Crystal record: SnHfSi2S8 (Pmmm)

SnHfSi2S8 was modelled from SnGeSi2O8 (Pmmm; itself made from SiO2 by substitution) by replacing Ge by Hf, then replacing O by S.

Method
We optimised the atoms and lattice with plane-wave PBE in VASP, keeping the symmetry. For comparison we relaxed it with the machine-learned potential SevenNet-0.

Computing times, on virtual CPUs of a shared server
Method | k-points | One run
PBE (VASP) | 9×4×4 | 3.7 min on 2 CPUs
r2SCAN (VASP) | 9×4×4 | 5.2 min on 4 CPUs
SevenNet-0 | n/a | under 1 s on 1 CPU
One run is the wall time to compute the 12-atom cell from scratch, at fixed geometry with those k-points, plus any analysis of its bands, orbitals and charges, which differs between methods.

A machine-learned potential finds that this structure, once disturbed, distorts and gains at least 98 meV per atom. The formation energy's elemental references include the S8 molecule.

Structure
The crystal is orthorhombic (Pmmm). Its primitive cell in POSCAR format:
SnHfSi2S8
1.0
3.5199 0 0
0 8.2837 0
0 0 8.6136
S Si Hf Sn
8 2 1 1
Direct
0 0 0.3036
0.5 0.6791 0.5
0 0 0.6964
0.5 0.3209 0.5
0 0.5 0.8211
0.5 0.21 0
0 0.5 0.1789
0.5 0.79 0
0.5 0.5 0
0 0.5 0.5
0.5 0 0.5
0 0 0

Hf has 6 S at 2.44 to 2.66 Å; Si has 6 S at 2.30 to 2.77 Å; Sn has 6 S at 2.47 to 2.61 Å.

Stability
At 0 K, SevenNet-0 finds it unstable, with imaginary vibration at the zone centre (down to 251i cm⁻¹).

Properties
Formation energy (eV/atom): PBE gives −0.477, SevenNet-0 gives −0.481
Volume per atom (Å³): PBE gives 20.93, SevenNet-0 gives 21.01

It has no band gap in PBE. Local-orbital PBE in the program SIESTA disagrees on the formation energy, giving −0.608 eV/atom.